Relaxed structures: Co2Au2In3Al3

In Co2Au2In3Al3, a fraction x of the Au atoms was replaced by Cu. Every composition used one cell of 10 atoms with 2 of these sites, and the atoms and the lattice relaxed.

Co2Au2In3Al3 (Pm), relaxed in PBE (GPAW):
{"group": "Pm", "cell": {"a": 5.386, "b": 4.332, "c": 7.732, "beta": 90.63}, "sites": [["Al", "1a", 0.6798, 0, 0.1679], ["Al", "1b", 0.3851, 0.5, 0.3023], ["Al", "1b", 0.9088, 0.5, 0.0024], ["Au", "1a", 0.1783, 0, 0.1764], ["Au", "1b", 0.1438, 0.5, 0.6953], ["Co", "1a", 0.8705, 0, 0.8541], ["Co", "1b", 0.8442, 0.5, 0.3096], ["In", "1a", 0.3866, 0, 0.8528], ["In", "1a", 0.9639, 0, 0.4991], ["In", "1b", 0.6389, 0.5, 0.6402]]}
